Computed properties of LiBa2CuBi2 (P-6m2)

LiBa2CuBi2 was modelled from LiBa2CuSb2 (P-6m2) by replacing Sb by Bi.

Method
Structure relaxed by r2SCAN in the program VASP. Also run on that structure: the hybrid HSE06 (VASP). Relaxed separately: PBEsol (VASP).

Computing times, on virtual CPUs of a shared Intel Xeon server
Method | k-points | One run
r2SCAN (VASP) | 7×7×3 | 4.5 min on 2 CPUs
PBEsol (VASP) | 7×7×3 | 1.7 min on 1 CPU
MVS (VASP) | 7×7×3 | 8.2 min on 1 CPU
HSE12s (VASP) | 4×4×2 | 3.4 min on 6 CPUs
HSE06 (VASP) | 4×4×2 | 4 min on 6 CPUs
One run is the wall time to compute the 6-atom cell from scratch, at fixed geometry with those k-points, plus any analysis of its bands, orbitals and charges, which differs between methods. Semilocal runs correct the energies, forces and stresses of HSE06 (VASP) for a coarse k-mesh, and a single run's time leaves them out.

Spin-orbit coupling is left out of the properties listed below, though the crystal holds Bi. The HSE06 k-mesh is coarse, which can put its gap about 0.05 eV off.

Structure
The crystal is hexagonal (P-6m2). Its primitive cell in POSCAR format:
LiBa2CuBi2
1.0
4.8374 0 0
-2.4187 4.1893 0
0 0 9.4594
Li Cu Bi Ba
1 1 2 2
Direct
0 0 0
0.6667 0.3333 0.5
0 0 0.5
0.6667 0.3333 0
0.3333 0.6667 0.2523
0.3333 0.6667 0.7477

Stability
At 0 K, PBEsol finds no imaginary vibration at the zone centre, though the machine-learned potential PET-MAD-S 1.6+D3(BJ) finds a vibration that is very soft or unstable.

Properties
Property | Method and value
Band gap (eV) | r2SCAN gives 0.13, HSE06 gives 0.46, PBEsol gives 0.00
Formation energy (eV/atom) | r2SCAN gives −0.847, PBEsol gives −0.705
Volume per atom (Å³) | r2SCAN gives 31.95, PBEsol gives 30.69
Bulk modulus (GPa) | PBEsol gives 36
Harmonic-mean electron mass (m_e) | HSE06 gives 0.045
Harmonic-mean hole mass (m_e) | HSE06 gives 0.08

The r2SCAN gap is so narrow that the bands may be crossed or inverted. MVS in the program VASP disagrees on the harmonic-mean electron mass, giving 0.330 m_e.